Magnetic moments of AgFe2Co3O8 (R3m)

The starting structure is that of LiCr3Fe2O8 (R3m), with Cr replaced by Co, and Li replaced by Ag.

VASP relaxed the atoms and the lattice in PBE+U, with PBE PAW potentials (O, Fe_pv, Co, Ag), a 520 eV cutoff, Gaussian smearing of 0.05 eV, U = 5.3 eV on Fe d, U = 3.32 eV on Co d and 5×5×5 k-points along the computed cell's own vectors. r2SCAN was run once at that geometry, with no U, from the same starting spins. The spins are collinear and spin–orbit coupling is left out, so no moment has an orbital part. An atom's moment is the part within a sphere round it, so the atoms' moments needn't add up to the cell's. In a test, such moments on V to Ni lay typically 0.2 to 0.4 μB from measured ordered moments. In a test, a search of spin orders like the one below ended with antiparallel spins for three in four known antiferromagnets, and with parallel ones for seven in eight ferromagnets.

Computing times, on virtual CPUs of a shared Intel Xeon server
Method | k-points | Work | Runs | Total CPU time
PBE+U (VASP) | 5×5×5 | 1 cell of 14 atoms, relaxed | 18 | 11 h
r2SCAN (VASP) | 5×5×5 | 1 cell of 14 atoms, fixed geometry | 1 | 28 min
A total includes any relaxation, mostly from another method's geometry, and further runs for band edges, spin states, other properties or references, whose cells and meshes can differ.

The PBE+U formation energy is against the pure elements, each relaxed by the same method but with no U on Fe or Co. It includes the fitted corrections of Wang et al. (2021) that the Materials Project uses: −0.687 eV for each O, −2.256 eV for each Fe and −1.638 eV for each Co. In a test on known compounds, such values lay typically 0.05 eV per atom from measured enthalpies, and over 0.18 in one case of ten. It doesn't show whether the crystal is stable against other compounds.

The crystal is trigonal (R3m). Its 14-atom cell in fractional coordinates:
a, b, c = 5.978, 5.978, 5.978 Å; α, β, γ = 58.98°, 58.98°, 58.98°
O 0.3875 0.8143 0.3875
O 0.8143 0.3875 0.3875
O 0.3875 0.3875 0.8143
O 0.3981 0.3981 0.3981
O 0.863 0.863 0.863
O 0.8691 0.8691 0.4028
O 0.8691 0.4028 0.8691
O 0.4028 0.8691 0.8691
Fe 0.9999 0.9999 0.9999
Fe 0.6246 0.6246 0.6246
Co 0.6224 0.6224 0.1328
Co 0.6224 0.1328 0.6224
Co 0.1328 0.6224 0.6224
Ag 0.2564 0.2564 0.2564

Spin moments in μB, in the same order of atoms:
PBE+U: −0.09 −0.09 −0.09 0.01 0.08 0.04 0.04 0.04 4.20 −4.24 0.03 0.03 0.03 0.00
r2SCAN: −0.11 −0.11 −0.11 −0.01 0.11 0.06 0.06 0.06 3.94 −4.02 0.04 0.04 0.04 −0.01

Net spin moment of the 14-atom cell: PBE+U gives 0.00 μB, r2SCAN gives 0.00 μB
Formation energy: PBE+U gives −1.283 eV/atom
Volume: PBE+U gives 10.54 Å³ per atom

In PBE+U the state given has antiparallel spins that cancel, and a gap at the computed k-points. Its spins started with sizes of 5 μB on Fe. The crystal was first relaxed from a start with parallel spins, and two other patterns of signs were then tried at that geometry. The lower lay 75 meV per atom of Fe below the first state, so it was relaxed in its turn and is the one given. The first had parallel spins, with a net moment of 10.00 μB for this cell. An order that wasn't tried may lie lower. The same was done from high starting moments on Co, which ended 78 meV per atom higher, with up to 3.0 μB on Co. The relaxation kept the symmetry of the atoms and their starting spins. Any distortions of under 0.02 Å were then averaged out.